Ba4TeSe3 (Pm-3m)

Ba4TeSe3 was modelled from BaTe (Fm-3m) by replacing 75% of the Te by Se in an ordered pattern.

Method
Structure relaxed by PBEsol in the program GPAW. Relaxed separately: the machine-learned potential MACE-MPA-0+D3(BJ) and PBE+D4 (VASP).

Computing times, on virtual CPUs of a shared server
Method | k-points | One run
PBEsol (GPAW) | 4×4×4 | 89 s on 2 CPUs
PBE+D4 (VASP) | 4×4×4 | not given
MACE-MPA-0+D3(BJ) | n/a | under 1 s on 1 CPU
One run is the wall time to compute the 8-atom cell from scratch, at fixed geometry with those k-points, plus any analysis of its bands, orbitals and charges, which differs between methods.

Spin-orbit coupling is left out of the properties listed below, though the crystal holds Te.

Structure
Cubic, Pm-3m (No. 221), with a = 6.675 Å
Se 3c (0, 1/2, 1/2)
Te 1a (0, 0, 0)
Ba 3d (0, 0, 1/2), 1b (1/2, 1/2, 1/2)

Properties
Property | PBEsol | MACE-MPA-0+D3(BJ) | PBE+D4
Band gap (eV) | 1.65 | n/a | 1.83
Formation energy (eV/atom) | −1.948 | −1.989 | −1.979
Volume per atom (Å³) | 37.18 | 37.65 | 37.61
Bulk modulus (GPa) | 37 | 40 | 36
Harmonic-mean electron mass (m_e) | 0.367 | n/a | 0.398
Harmonic-mean hole mass (m_e) | 0.39 | n/a | 0.43
Shear modulus (GPa) | 22 | 24 | 21
Debye temperature from elasticity (K) | 204 | 213 | 200

In PBEsol the gap is direct in this ordered cell; the valence edge is mainly Se p and Te p; the conduction edge is mainly Ba d.

Stability
At 0 K, PBEsol finds no imaginary vibration at the zone centre. Its PBEsol energy of mixing from BaTe and BaSe in the Fm-3m structure is +28 meV/atom.